Crystal record: Ac4N2Se2O (Cm)

Ac4N2Se2O was built from Ac4N2S3 (C2/m) by replacing S by O, then replacing 66.7% of the O by Se in an ordered pattern.

We optimised the atoms and lattice with plane-wave PBEsol, keeping the symmetry. We then ran the hybrid HSE06 on the result. For comparison we relaxed it with r2SCAN.

Computing times, on virtual CPUs of a shared AMD EPYC server
Method | k-points | One run
PBEsol | 7×7×7 | 5 min on 2 CPUs
r2SCAN | 7×7×7 | 4.3 min on 2 CPUs
HSE06 | 4×4×4 | 2.5 min on 6 CPUs
One run is the wall time to compute the 9-atom cell from scratch, at fixed geometry with those k-points, plus any analysis of its bands, orbitals and charges, which differs between methods. Semilocal runs correct the energies, forces and stresses of HSE06 for a coarse k-mesh, and a single run's time leaves them out.

An atom moved by 1.3 Å as the cell relaxed, so its bonds may not be those that it was built with. The cell's proportions changed by 36% as it relaxed. Spin-orbit coupling is left out of the properties listed below, though the crystal holds Ac. The HSE06 k-mesh is coarse, which can put its gap about 0.05 eV off.

The crystal is monoclinic, Cm (No. 8), with a = 14.381 Å, b = 4.178 Å, c = 9.973 Å, β = 123.2°. Its sites are N 2a (0.3350, 0, 0.677), 2a (0.7281, 0, 0.392); Se 2a (0.9971, 0, 0.043), 2a (0.6134, 0, 0.687); O 2a (0.2587, 0, 0.091); Ac 2a (0.1537, 0, 0.441), 2a (0.9132, 0, 0.646), 2a (0.6897, 0, 0.124), 2a (0.3110, 0, 0.899).

Property | PBEsol | HSE06 | r2SCAN
Band gap (eV) | 1.39 | 2.30 | 1.75
Formation energy (eV/atom) | −1.918 | n/a | −2.168
Volume per atom (Å³) | 27.84 | n/a | 28.92
Mean static permittivity | 15.7 | n/a | 15.1
Bulk modulus (GPa) | 49 | n/a | 50
Mean electronic permittivity | 6.19 | n/a | 5.36
Shear modulus (GPa) | 22 | n/a | 22

In PBEsol the gap is nearly direct; the valence edge is mainly N p; the conduction edge is mainly Ac d.

At 0 K, PBEsol finds no imaginary vibration at the zone centre.